Relaxed structures: CoNi3Al4

In CoNi3Al4, one Co atom in 8 was replaced by Fe or Au. All runs used one cell of 64 atoms, in which the atoms and the lattice relaxed.

CoNi3Al4 (P4/mmm), spin-polarized, relaxed in r2SCAN+rVV10:
{"group": "P4/mmm", "cell": {"a": 5.68, "c": 2.885}, "sites": [["Al", "4j", 0.2486, 0.2486, 0], ["Co", "1b", 0, 0, 0.5], ["Ni", "1d", 0.5, 0.5, 0.5], ["Ni", "2e", 0, 0.5, 0.5]]}

Fe substituting for Co in CoNi3Al4 (P4/mmm), 1 in 8, spin-polarized, relaxed in r2SCAN:
{"group": "I4/mmm", "cell": {"a": 11.38, "c": 11.577}, "sites": [["Al", "16m", 0.1237, 0.1237, 0.3751], ["Al", "16m", 0.1243, 0.1243, 0.1249], ["Al", "32o", 0.1241, 0.3756, 0.3751], ["Co", "2a", 0, 0, 0], ["Co", "4c", 0, 0.5, 0], ["Co", "4d", 0, 0.5, 0.25], ["Co", "4e", 0, 0, 0.2487], ["Fe", "2b", 0, 0, 0.5], ["Ni", "8f", 0.25, 0.25, 0.25], ["Ni", "8h", 0.25, 0.25, 0], ["Ni", "8i", 0, 0.2502, 0], ["Ni", "8j", 0, 0.2504, 0.5], ["Ni", "16n", 0, 0.2502, 0.2494]]}

Fe substituting for Co in CoNi3Al4 (P4/mmm), 1 in 8, spin-polarized, relaxed in PBEsol:
{"group": "I4/mmm", "cell": {"a": 11.423, "c": 11.407}, "sites": [["Al", "16m", 0.1239, 0.1239, 0.3749], ["Al", "16m", 0.1243, 0.1243, 0.1249], ["Al", "32o", 0.1241, 0.3758, 0.375], ["Co", "2a", 0, 0, 0], ["Co", "4c", 0, 0.5, 0], ["Co", "4d", 0, 0.5, 0.25], ["Co", "4e", 0, 0, 0.2487], ["Fe", "2b", 0, 0, 0.5], ["Ni", "8f", 0.25, 0.25, 0.25], ["Ni", "8h", 0.2498, 0.2498, 0], ["Ni", "8i", 0, 0.2499, 0], ["Ni", "8j", 0, 0.2497, 0.5], ["Ni", "16n", 0, 0.2501, 0.2496]]}

Fe substituting for Co in CoNi3Al4 (P4/mmm), 1 in 8, spin-polarized, relaxed in r2SCAN+rVV10:
{"group": "I4/mmm", "cell": {"a": 11.355, "c": 11.553}, "sites": [["Al", "16m", 0.1237, 0.1237, 0.3751], ["Al", "16m", 0.1243, 0.1243, 0.1249], ["Al", "32o", 0.1241, 0.3756, 0.3751], ["Co", "2a", 0, 0, 0], ["Co", "4c", 0, 0.5, 0], ["Co", "4d", 0, 0.5, 0.25], ["Co", "4e", 0, 0, 0.2487], ["Fe", "2b", 0, 0, 0.5], ["Ni", "8f", 0.25, 0.25, 0.25], ["Ni", "8h", 0.25, 0.25, 0], ["Ni", "8i", 0, 0.2502, 0], ["Ni", "8j", 0, 0.2503, 0.5], ["Ni", "16n", 0, 0.2502, 0.2494]]}

Au substituting for Co in CoNi3Al4 (P4/mmm), 1 in 8, spin-polarized, relaxed in r2SCAN:
{"group": "I4/mmm", "cell": {"a": 11.452, "c": 11.569}, "sites": [["Al", "16m", 0.1242, 0.1242, 0.1248], ["Al", "16m", 0.1301, 0.1301, 0.3706], ["Al", "32o", 0.1236, 0.3758, 0.1248], ["Au", "2b", 0, 0, 0.5], ["Co", "2a", 0, 0, 0], ["Co", "4c", 0, 0.5, 0], ["Co", "4d", 0, 0.5, 0.25], ["Co", "4e", 0, 0, 0.2522], ["Ni", "8f", 0.25, 0.25, 0.25], ["Ni", "8h", 0.2492, 0.2492, 0], ["Ni", "8i", 0, 0.2495, 0], ["Ni", "8j", 0, 0.2523, 0.5], ["Ni", "16n", 0, 0.2502, 0.2498]]}

Au substituting for Co in CoNi3Al4 (P4/mmm), 1 in 8, spin-polarized, relaxed in PBEsol:
{"group": "I4/mmm", "cell": {"a": 11.477, "c": 11.444}, "sites": [["Al", "16m", 0.1237, 0.1237, 0.1248], ["Al", "16m", 0.1297, 0.1297, 0.3705], ["Al", "32o", 0.1234, 0.3758, 0.1249], ["Au", "2b", 0, 0, 0.5], ["Co", "2a", 0, 0, 0], ["Co", "4c", 0, 0.5, 0], ["Co", "4d", 0, 0.5, 0.25], ["Co", "4e", 0, 0, 0.2508], ["Ni", "8f", 0.25, 0.25, 0.25], ["Ni", "8h", 0.2492, 0.2492, 0], ["Ni", "8i", 0, 0.2497, 0], ["Ni", "8j", 0, 0.2533, 0.5], ["Ni", "16n", 0, 0.2504, 0.2502]]}

Au substituting for Co in CoNi3Al4 (P4/mmm), 1 in 8, spin-polarized, relaxed in r2SCAN+rVV10:
{"group": "I4/mmm", "cell": {"a": 11.427, "c": 11.544}, "sites": [["Al", "16m", 0.1242, 0.1242, 0.1249], ["Al", "16m", 0.1302, 0.1302, 0.3707], ["Al", "32o", 0.1236, 0.3758, 0.1248], ["Au", "2b", 0, 0, 0.5], ["Co", "2a", 0, 0, 0], ["Co", "4c", 0, 0.5, 0], ["Co", "4d", 0, 0.5, 0.25], ["Co", "4e", 0, 0, 0.2526], ["Ni", "8f", 0.25, 0.25, 0.25], ["Ni", "8h", 0.2491, 0.2491, 0], ["Ni", "8i", 0, 0.2494, 0], ["Ni", "8j", 0, 0.2521, 0.5], ["Ni", "16n", 0, 0.2502, 0.2499]]}
